Magnetic moments of GdRhAg (Pnma)

The starting structure is that of HoRhZn (Pnma), with Ho replaced by Gd, and Zn replaced by Ag.

Method
VASP relaxed the atoms and the lattice in PBE+U, with PBE PAW potentials (Rh_pv, Ag, Gd), a 520 eV cutoff, Gaussian smearing of 0.1 eV, U = 6 eV on Gd f and 4×7×3 k-points along the computed cell's own vectors. The spins are collinear and spin–orbit coupling is left out, so no moment has an orbital part. An atom's moment is the part within a sphere round it, so the atoms' moments needn't add up to the cell's. In a test, a search of spin orders like the one below ended with antiparallel spins for three in four known antiferromagnets, and with parallel ones for seven in eight ferromagnets.

Computing times, on virtual CPUs of a shared server
Method | k-points | Work | Runs | Total CPU time
PBE+U (VASP) | 4×7×3 | 1 cell of 12 atoms, relaxed | 6 | 32 h
A total includes any relaxation, mostly from another method's geometry, and further runs for band edges, spin states, other properties or references, whose cells and meshes can differ.

The PBE+U formation energy is against the pure elements, each relaxed by the same method, and has no fitted corrections. In a test on known compounds, such values lay typically 0.05 eV per atom from measured enthalpies, and over 0.18 in one case of ten. It doesn't show whether the crystal is stable against other compounds.

Structure
The crystal is orthorhombic, Pnma (No. 62), with a = 7.098 Å, b = 4.007 Å, c = 8.729 Å. These and the sites are of the conventional cell, and the computed one has 12 atoms.

Element | Site | Position | Spin moment in PBE+U (μB)
Rh | 4c | 0.2357, 1/4, 0.6328 | −0.12
Ag | 4c | 0.1268, 1/4, 0.9402 | 0.00
Gd | 4c | 0.0498, 1/4, 0.3224 | 6.92

Results
Net spin moment of the 12-atom cell: PBE+U gives 28.43 μB
Formation energy: PBE+U gives −0.450 eV/atom
Volume: PBE+U gives 20.69 Å³ per atom

In PBE+U the state given has parallel spins, and no gap or one of under 0.1 eV. Its spins started with sizes of 7 μB on Gd. The crystal was first relaxed from a start with parallel spins, and two other patterns of signs were then tried at that geometry. The first state is the one given. The nearest other had antiparallel spins that cancel, and lay within 1 meV per atom of Gd of it, above or below. So small a difference leaves the true order open. The relaxation kept the symmetry of the atoms and their starting spins. Any distortions of under 0.02 Å were then averaged out.